Crystal record: Ta2W2C3N (Fmm2)

This crystal was modelled from TaWN2 (Pmm2; itself made from WN by substitution) by replacing 75% of the N by C in an ordered pattern.

We optimised the atoms and lattice with plane-wave PBE in VASP, keeping the symmetry. For comparison we relaxed it with the machine-learned potential MACE-MPA-0.

Computing times, on virtual CPUs of a shared server
Method | k-points | One run
PBE (VASP) | 10×10×10 | 4.8 min on 1 CPU
MACE-MPA-0 | n/a | under 1 s on 1 CPU
One run is the wall time to compute the 8-atom cell from scratch, at fixed geometry with those k-points, plus any analysis of its bands, orbitals and charges, which differs between methods.

The density of states is a broadened average over interpolated bands, and can be 20% or more from the value at the Fermi level itself. The orbitals' densities at the program's own Fermi level add up to more than the PBE density of states. Two such values in three are over 10% too low, and some by half. The formation energy's elemental references include diamond-cubic C.

{"space_group": "Fmm2 (No. 42)", "abc_angstrom": [5.735, 5.926, 10.269], "angles": [90, 90, 90], "sites": [["C", "8c", 0, 0.2476, 0.4191], ["C", "4a", 0, 0, 0.6626], ["N", "4a", 0, 0, 0.1662], ["Ta", "8b", 0.25, 0.25, 0.2499], ["W", "8d", 0.2487, 0, 0.5]]}

Property | PBE | MACE-MPA-0
Formation energy (eV/atom) | −0.434 | −0.327
Volume per atom (Å³) | 10.91 | 10.74
Bulk modulus (GPa) | n/a | 360
Density of states within 0.4 eV of E_F (states/eV per atom) | 0.35 | n/a

It has no band gap in PBE, and the states at the Fermi level are mainly W d and Ta d.

At 0 K, MACE-MPA-0 finds no imaginary vibration in a supercell of 64 atoms. Its PBE energy of mixing from TaWN2 and TaWC2 in the Pmm2 structure is −129 meV/atom.